Monoclinic SnGe2Si21 from first principles

SnGe2Si21 was built from SnSi7 (Cm; itself made from Si by substitution) by replacing 66.7% of the Sn by Ge in an ordered pattern.

PBEsol: plane-wave DFT (VASP), gave the structure
PBE0@PBE: hybrid DFT (GPAW), at the PBEsol geometry
PET-OMat-S: machine-learned potential, relaxed for itself

Computing times, on virtual CPUs of a shared server
Method | k-points | One run
PBEsol (VASP) | 3×2×2 | not given
PBE0@PBE (GPAW) | 2×1×1 | 45 s on 4 CPUs
PET-OMat-S | n/a | under 1 s on 1 CPU
One run is the wall time to compute the 24-atom cell from scratch, at fixed geometry with those k-points, plus any analysis of its bands, orbitals and charges, which differs between methods.

The PBE0@PBE k-mesh misses a band edge, which was reached by a step of 0.33 eV along the PBEsol bands.

The crystal is monoclinic, Cm (No. 8), with a = 14.427 Å, b = 11.623 Å, c = 6.693 Å, β = 117.6°. Its sites are Si 4b (0.2983, 0.3322, 0.300), 2a (0.3035, 0, 0.300), 4b (0.0522, 0.1687, 0.884), 2a (0.5516, 0, 0.885), 4b (0.1130, 1/3, 0.113), 2a (0.1190, 0, 0.096), 4b (0.3657, 0.3345, 0.698), 2a (0.3646, 0, 0.697), 4b (0.3057, 0.1682, 0.806), 2a (0.8004, 0, 0.798), 4b (0.1214, 0.1766, 0.631), 2a (0.6152, 0, 0.619), 4b (0.3636, 0.1678, 0.198), 2a (0.8519, 0, 0.186); Ge 4b (0.0513, 0.3355, 0.387); Sn 2a (0.0513, 0, 0.385).

At 0 K, PET-OMat-S finds no imaginary vibration in a supercell of 48 atoms. In PBEsol it is unstable against its elements.

Property | Method and value
Band gap (eV) | PBEsol gives 0.23, PBE0@PBE gives 1.65
Formation energy (eV/atom) | PBEsol gives 0.039, PET-OMat-S gives 0.037
Volume per atom (Å³) | PBEsol gives 20.72, PET-OMat-S gives 21.19
Bulk modulus (GPa) | PET-OMat-S gives 79